C7H7NO2Te4 (P21/c)

C7H7NO2Te4 was derived from C7H7NO2S4 (P21/c) by replacing S by Te.

r2SCAN+D3(BJ): meta-GGA DFT (our DFT code), gave the structure
HSE06+D3: hybrid DFT (VASP), relaxed for itself

Computing times, on virtual CPUs of a shared AMD EPYC server
Method | k-points | One run
r2SCAN+D3(BJ) (our DFT code) | 3×5×1 | 75 s on 6 CPUs
r2SCAN+D3(BJ) (VASP) | 3×5×1 | not given
rMS-RPBEl (VASP) | 3×5×1 | not given
r2SCAN+rVV10 (VASP) | 3×5×1 | not given
HSE06+D3 (VASP) | 3×4×1 | not given
revM06 (VASP) | 2×3×1 | not given
One run is the wall time to compute the 84-atom cell from scratch, at fixed geometry with those k-points, plus any analysis of its bands, orbitals and charges, which differs between methods. Semilocal runs correct the energies, forces and stresses of HSE06+D3 (VASP) for a coarse k-mesh, and a single run's time leaves them out.

Spin-orbit coupling is left out of the properties listed below, though the crystal holds Te. The formation energy's elemental references include diamond-cubic C. HSE06+D3 (VASP): In tests on layered crystals, this functional mostly had a layer's own lattice within 1%, but put the layers 2 to 3% too far apart. The HSE06+D3 k-mesh is coarse, which can put its gap about 0.05 eV off.

Band gap (eV): r2SCAN+D3(BJ) gives 0.63, HSE06+D3 gives 1.24
Formation energy (eV/atom): r2SCAN+D3(BJ) gives 0.005
Volume per atom (Å³): r2SCAN+D3(BJ) gives 14.49, HSE06+D3 gives 14.91

In r2SCAN+D3(BJ) the gap is indirect; the valence edge is mainly Te p and C p; the conduction edge is mainly Te p and C p. revM06 typically makes a semiconductor's gap 1.3 eV too wide. The hybrid revM06 in the program VASP disagrees on the band gap, giving 2.84 eV. The machine-learned potential SevenNet-l3i5+D3(BJ) has no result, as it relaxes the parent to another structure.

At 0 K, rVV10 in our DFT code finds no imaginary vibration at the zone centre.

Monoclinic, P21/c (No. 14), with a = 6.807 Å, b = 4.248 Å, c = 42.087 Å, β = 90.8°
H 4e (0.096, 0.450, 0.2286), 4e (0.243, 0.981, 0.2510), 4e (0.389, 0.535, 0.0703), 4e (0.200, 0.036, 0.0397), 4e (0.265, 0.064, 0.0015), 4e (0.381, 0.805, 0.0255), 4e (0.140, 0.740, 0.0161)
C 4e (0.235, 0.430, 0.3359), 4e (0.713, 0.069, 0.1366), 4e (0.019, 0.075, 0.2841), 4e (0.201, 0.091, 0.2731), 4e (0.503, 0.410, 0.0833), 4e (0.687, 0.389, 0.0725), 4e (0.239, 0.026, 0.4576)
N 4e (0.245, 0.908, 0.0207)
O 4e (0.937, 0.465, 0.0357), 4e (0.355, 0.191, 0.4745)
Te 4e (0.424, 0.329, 0.2975), 4e (0.056, 0.780, 0.1731), 4e (0.425, 0.226, 0.1267), 4e (0.093, 0.659, 0.4014)